Crystal record: In2GaPSb2 (I-4m2)

This crystal was built from In2GaPAs2 (I-4m2; itself made from InAs by substitution) by replacing As by Sb.

Method
We optimised the atoms and lattice with plane-wave PBEsol in Quantum ESPRESSO, keeping the symmetry. For comparison we relaxed it with the machine-learned potential MACE-MPA-0 and RPBE (VASP).

Computing times, on virtual CPUs of a shared server
Method | k-points | One run
PBEsol (Quantum ESPRESSO) | 7×7×7 | 2 min on 6 CPUs
RPBE (VASP) | 7×7×7 | not given
r2SCAN (VASP) | 7×7×7 | not given
MACE-MPA-0 | n/a | under 1 s on 1 CPU
One run is the wall time to compute the 6-atom cell from scratch, at fixed geometry with those k-points, plus any analysis of its bands, orbitals and charges, which differs between methods.

The formation energy's elemental references include orthorhombic P. The hardness isn't simulated, but is estimated as 0.151 times the shear modulus, by Teter's empirical rule. In tests on known covalent crystals, that was typically within 20% of the measured hardness, and at times 50% off. It leaves out the hardening of real samples by alloying, dopants and other defects.

Structure
The crystal is tetragonal (I-4m2). Its primitive cell in POSCAR format:
In2GaPSb2
1.0
0 -4.3545 0
-4.3545 0 0
2.1772 -2.1772 -9.2641
P Ga Sb In
1 1 2 2
Direct
0 0 0
0.75 0.75 0.5
0.6689 0.3311 0.6622
0.3311 0.6689 0.3378
0.0755 0.4245 0.8489
0.4245 0.0755 0.1511

In has 2 P at 2.59 and 2 Sb at 2.78 Å; Ga has 4 Sb at 2.65 Å.

Properties
Property | PBEsol | MACE-MPA-0 | RPBE
Formation energy (eV/atom) | −0.103 | −0.151 | −0.159
Volume per atom (Å³) | 29.28 | 30.63 | 31.86
Bulk modulus (GPa) | 53 | 50 | n/a
Vickers hardness estimate (GPa) | 4.1 | 3.3 | n/a
Shear modulus (GPa) | 27 | 22 | n/a
Debye temperature from elasticity (K) | 239 | 220 | n/a
Highest TO phonon at Γ (cm⁻¹) | 285 | 283 | n/a

It has no band gap in PBEsol.

Stability
At 0 K, PBEsol finds no imaginary vibration at the zone centre.